Relaxed structures: HfZrN2

In HfZrN2, every Zr atom was replaced by Ti or V. Each began in the structure of HfZrN2, and the atoms and the lattice relaxed within its symmetry.

HfVN2 (Pmmn), not the ground state, unstable to distortion according to a learned potential, relaxed in r2SCAN (VASP) (doubtful):
{"group": "Pmmn", "origin": 2, "cell": {"a": 3.089, "b": 4.349, "c": 6.112}, "sites": [["Hf", "2a", 0.25, 0.25, 0.6415], ["N", "2b", 0.25, 0.75, 0.1156], ["N", "2b", 0.25, 0.75, 0.626], ["V", "2a", 0.25, 0.25, 0.1075]]}

HfVN2 (Pmmn), not the ground state, unstable to distortion according to a learned potential, relaxed in PBEsol (VASP) (doubtful):
{"group": "Pmmn", "origin": 2, "cell": {"a": 3.052, "b": 4.34, "c": 6.049}, "sites": [["Hf", "2a", 0.25, 0.25, 0.6406], ["N", "2b", 0.25, 0.75, 0.1095], ["N", "2b", 0.25, 0.75, 0.629], ["V", "2a", 0.25, 0.25, 0.1163]]}

HfTiN2 (Pmmn), held on the lattice of HfZrN2, relaxed in r2SCAN (VASP):
{"group": "Pmmn", "origin": 2, "cell": {"a": 3.21, "b": 4.549, "c": 6.457}, "sites": [["Hf", "2a", 0.25, 0.25, 0.6375], ["N", "2b", 0.25, 0.75, 0.1256], ["N", "2b", 0.25, 0.75, 0.6205], ["Ti", "2a", 0.25, 0.25, 0.109]]}

HfTiN2 (Pmmn), held on the lattice of HfZrN2, relaxed in PBEsol (VASP):
{"group": "Pmmn", "origin": 2, "cell": {"a": 3.193, "b": 4.524, "c": 6.408}, "sites": [["Hf", "2a", 0.25, 0.25, 0.6363], ["N", "2b", 0.25, 0.75, 0.122], ["N", "2b", 0.25, 0.75, 0.6239], ["Ti", "2a", 0.25, 0.25, 0.112]]}
